Relaxed structures: Pt2Zn4AlSi

In Pt2Zn4AlSi, every Al atom was replaced by Ga or In. Each began in the structure of Pt2Zn4AlSi, and the atoms and the lattice relaxed within its symmetry.

Pt2Zn4AlSi (P-6m2), relaxed in PBEsol (GPAW):
{"group": "P-6m2", "cell": {"a": 4.181, "c": 7.97}, "sites": [["Al", "1e", "2/3", "1/3", 0], ["Pt", "1a", 0, 0, 0], ["Pt", "1d", "1/3", "2/3", 0.5], ["Si", "1f", "2/3", "1/3", 0.5], ["Zn", "2g", 0, 0, 0.323], ["Zn", "2h", "1/3", "2/3", 0.1682]]}

Pt2Zn4GaSi (P-6m2), relaxed in PBEsol (GPAW):
{"group": "P-6m2", "cell": {"a": 4.194, "c": 7.97}, "sites": [["Ga", "1e", "2/3", "1/3", 0], ["Pt", "1a", 0, 0, 0], ["Pt", "1d", "1/3", "2/3", 0.5], ["Si", "1f", "2/3", "1/3", 0.5], ["Zn", "2g", 0, 0, 0.3239], ["Zn", "2h", "1/3", "2/3", 0.1697]]}

Pt2Zn4InSi (P-6m2), unstable to distortion according to a learned potential, relaxed in PBEsol (GPAW):
{"group": "P-6m2", "cell": {"a": 4.334, "c": 7.92}, "sites": [["In", "1e", "2/3", "1/3", 0], ["Pt", "1a", 0, 0, 0], ["Pt", "1d", "1/3", "2/3", 0.5], ["Si", "1f", "2/3", "1/3", 0.5], ["Zn", "2g", 0, 0, 0.3268], ["Zn", "2h", "1/3", "2/3", 0.1738]]}

Pt2Zn4InSi (P-6m2), held on the lattice of Pt2Zn4AlSi, relaxed in r2SCAN (VASP):
{"group": "P-6m2", "cell": {"a": 4.186, "c": 8.04}, "sites": [["In", "1e", "2/3", "1/3", 0], ["Pt", "1a", 0, 0, 0], ["Pt", "1d", "1/3", "2/3", 0.5], ["Si", "1f", "2/3", "1/3", 0.5], ["Zn", "2g", 0, 0, 0.3249], ["Zn", "2h", "1/3", "2/3", 0.1761]]}

Pt2Zn4InSi (P-6m2), held on the lattice of Pt2Zn4AlSi, relaxed in PBEsol (GPAW):
{"group": "P-6m2", "cell": {"a": 4.181, "c": 7.97}, "sites": [["In", "1e", "2/3", "1/3", 0], ["Pt", "1a", 0, 0, 0], ["Pt", "1d", "1/3", "2/3", 0.5], ["Si", "1f", "2/3", "1/3", 0.5], ["Zn", "2g", 0, 0, 0.3251], ["Zn", "2h", "1/3", "2/3", 0.1762]]}
